Orthorhombic PbSn2HgTe4 from first principles

This crystal was built from PbSn2HgTe4 (P2/m) by rearranging the Sn and Pb atoms into a pattern of space group Imma.

Method
VASP relaxed the cell in r2SCAN, with PBE PAW potentials (Sn_d, Te, Hg, Pb_d), a 450 eV cutoff, Gaussian smearing of 0.1 eV. That geometry also served for the hybrid HSE06 (VASP). A copy was also relaxed with PBEsol (VASP) and the machine-learned potential PET-OMat-S.

Computing times, on virtual CPUs of a shared Intel Xeon server
Method | k-points | One run
r2SCAN (VASP) | 4×5×5 | not given
r2SCAN (GPAW) | 4×5×5 | 49 min on 8 CPUs
PBEsol (VASP) | 4×5×5 | not given
HSE06 (VASP) | 4×6×6 | not given
PET-OMat-S | n/a | under 1 s on 1 CPU
One run is the wall time to compute the 16-atom cell from scratch, at fixed geometry with those k-points, plus any analysis of its bands, orbitals and charges, which differs between methods. HSE06 (VASP) takes its exact exchange from every second k-point along each axis.

HSE06 tends to make a metal's bands too wide and its moments too large, so a GGA is often nearer to measurement. The density of states is a broadened average over interpolated bands, and can be 20% or more from the value at the Fermi level itself.

Structure
data_PbSn2HgTe4
_symmetry_space_group_name_H-M 'Imma'
_symmetry_Int_Tables_number 74
_cell_length_a 8.987
_cell_length_b 12.783
_cell_length_c 8.905
_cell_angle_alpha 90
_cell_angle_beta 90
_cell_angle_gamma 90
loop_
_atom_site_label
_atom_site_fract_x
_atom_site_fract_y
_atom_site_fract_z
Sn1 0.25 0.25 0.25
Sn2 0 0 0.5
Pb1 0 0 0
Te1 0 0.25 0.502
Te2 0 0.75 0.0026
Te3 0.25 0.0021 0.25
Hg1 0.25 0.25 0.75

Properties
Property | r2SCAN | HSE06 | PBEsol | PET-OMat-S
Formation energy (eV/atom) | −0.256 | n/a | −0.235 | −0.246
Volume per atom (Å³) | 31.97 | n/a | 30.68 | 32.61
Bulk modulus (GPa) | n/a | n/a | n/a | 39
Density of states within 0.4 eV of E_F (states/eV per atom) | 0.33 | 0.25 | 0.35 | n/a

It has no band gap in r2SCAN. It has none in HSE06 either.

Stability
At 0 K, PET-OMat-S finds a vibration that is very soft or unstable.